Relaxed structures: Cu3SbSe4

In Cu3SbSe4, one Sb atom in 4 was replaced by Mn, Te or Ir. All runs used one cell of 32 atoms, in which the atoms and the lattice relaxed.

Mn substituting for Sb in Cu3SbSe4 (I-42m), 1 in 4, spin-polarized, relaxed in r2SCAN:
{"group": "I-4m2", "cell": {"a": 7.954, "c": 22.456}, "sites": [["Cu", "4e", 0, 0, 0.2492], ["Cu", "4f", 0, 0.5, 0.0026], ["Cu", "16j", 0.2445, 0.2515, 0.1229], ["Mn", "2a", 0, 0, 0], ["Sb", "2b", 0, 0, 0.5], ["Sb", "2c", 0, 0.5, 0.25], ["Sb", "2d", 0, 0.5, 0.75], ["Se", "8i", 0, 0.2332, 0.3172], ["Se", "8i", 0, 0.2346, 0.8182], ["Se", "8i", 0, 0.254, 0.0626], ["Se", "8i", 0, 0.267, 0.5664]]}

Mn substituting for Sb in Cu3SbSe4 (I-42m), 1 in 4, spin-polarized, relaxed in PBEsol:
{"group": "I-4m2", "cell": {"a": 7.887, "c": 22.179}, "sites": [["Cu", "4e", 0, 0, 0.2513], ["Cu", "4f", 0, 0.5, 0.0026], ["Cu", "16j", 0.2439, 0.2495, 0.1224], ["Mn", "2a", 0, 0, 0], ["Sb", "2b", 0, 0, 0.5], ["Sb", "2c", 0, 0.5, 0.25], ["Sb", "2d", 0, 0.5, 0.75], ["Se", "8i", 0, 0.2292, 0.818], ["Se", "8i", 0, 0.2328, 0.3195], ["Se", "8i", 0, 0.2487, 0.0604], ["Se", "8i", 0, 0.2707, 0.5671]]}

Te substituting for Sb in Cu3SbSe4 (I-42m), 1 in 4, relaxed in r2SCAN:
{"group": "I-4m2", "cell": {"a": 8.022, "c": 22.632}, "sites": [["Cu", "4e", 0, 0, 0.248], ["Cu", "4f", 0, 0.5, 0.5005], ["Cu", "16j", 0.2479, 0.2504, 0.3747], ["Sb", "2b", 0, 0, 0.5], ["Sb", "2c", 0, 0.5, 0.25], ["Sb", "2d", 0, 0.5, 0.75], ["Se", "8i", 0, 0.2313, 0.3154], ["Se", "8i", 0, 0.2352, 0.8178], ["Se", "8i", 0, 0.265, 0.567], ["Se", "8i", 0, 0.2765, 0.0689], ["Te", "2a", 0, 0, 0]]}

Te substituting for Sb in Cu3SbSe4 (I-42m), 1 in 4, relaxed in PBEsol:
{"group": "I-4m2", "cell": {"a": 7.964, "c": 22.425}, "sites": [["Cu", "4e", 0, 0, 0.2483], ["Cu", "4f", 0, 0.5, 0.501], ["Cu", "16j", 0.2481, 0.2502, 0.3747], ["Sb", "2b", 0, 0, 0.5], ["Sb", "2c", 0, 0.5, 0.25], ["Sb", "2d", 0, 0.5, 0.75], ["Se", "8i", 0, 0.2278, 0.3164], ["Se", "8i", 0, 0.231, 0.8185], ["Se", "8i", 0, 0.2684, 0.5679], ["Se", "8i", 0, 0.2788, 0.0692], ["Te", "2a", 0, 0, 0]]}

Ir substituting for Sb in Cu3SbSe4 (I-42m), 1 in 4, relaxed in r2SCAN:
{"group": "I-4m2", "cell": {"a": 7.94, "c": 22.412}, "sites": [["Cu", "4e", 0, 0, 0.2523], ["Cu", "4f", 0, 0.5, 0.0039], ["Cu", "16j", 0.2454, 0.2484, 0.1227], ["Ir", "2a", 0, 0, 0], ["Sb", "2b", 0, 0, 0.5], ["Sb", "2c", 0, 0.5, 0.25], ["Sb", "2d", 0, 0.5, 0.75], ["Se", "8i", 0, 0.2315, 0.8162], ["Se", "8i", 0, 0.2371, 0.3197], ["Se", "8i", 0, 0.2444, 0.0612], ["Se", "8i", 0, 0.2686, 0.5656]]}

Ir substituting for Sb in Cu3SbSe4 (I-42m), 1 in 4, relaxed in PBEsol:
{"group": "I-4m2", "cell": {"a": 7.874, "c": 22.274}, "sites": [["Cu", "4e", 0, 0, 0.2534], ["Cu", "4f", 0, 0.5, 0.0048], ["Cu", "16j", 0.2467, 0.2472, 0.1228], ["Ir", "2a", 0, 0, 0], ["Sb", "2b", 0, 0, 0.5], ["Sb", "2c", 0, 0.5, 0.25], ["Sb", "2d", 0, 0.5, 0.75], ["Se", "8i", 0, 0.2269, 0.8164], ["Se", "8i", 0, 0.2341, 0.3211], ["Se", "8i", 0, 0.2448, 0.0617], ["Se", "8i", 0, 0.2739, 0.566]]}
